Computed properties of Hf2Nb3N5 (R-3m)

This crystal was derived from Hf2Zr3N5 (R-3m; itself made from ZrN by substitution) by replacing Zr by Nb.

VASP relaxed the cell in PBEsol, with PBE PAW potentials (N, Nb_sv, Hf_pv), a 520 eV cutoff, Gaussian smearing of 0.1 eV. A copy was also relaxed with the machine-learned potential PET-OMat-S.

Computing times, on virtual CPUs of a shared server
Method | k-points | One run
PBEsol (VASP) | 10×10×10 | 3.3 min on 6 CPUs
PET-OMat-S | n/a | under 1 s on 1 CPU
One run is the wall time to compute the 10-atom cell from scratch, at fixed geometry with those k-points, plus any analysis of its bands, orbitals and charges, which differs between methods.

A machine-learned potential finds that this structure, once disturbed, distorts and gains at least 28 meV per atom. In a related crystal, the density of states at E_F still moved on a denser k-mesh. The density of states is a broadened average over interpolated bands, and can be 20% or more from the value at the Fermi level itself.

Method | Formation energy (eV/atom) | Volume per atom (Å³) | Bulk modulus (GPa) | Density of states at E_F (states/eV per atom)
PBEsol | −1.535 | 10.82 | n/a | 0.39
PET-OMat-S | −1.301 | 11.31 | 271 | n/a

It has no band gap in PBEsol, and the states at the Fermi level are mainly Nb d.

At 0 K, PET-OMat-S finds it unstable, with imaginary vibration in a supercell of 40 atoms (down to 229i cm⁻¹).

Trigonal, R-3m (No. 166, hexagonal axes), with a = 3.130 Å, c = 38.244 Å
N 6c (0, 0, 0.3998), 6c (0, 0, 0.2008), 3a (0, 0, 0)
Nb 3b (0, 0, 1/2), 6c (0, 0, 0.3006)
Hf 6c (0, 0, 0.0996)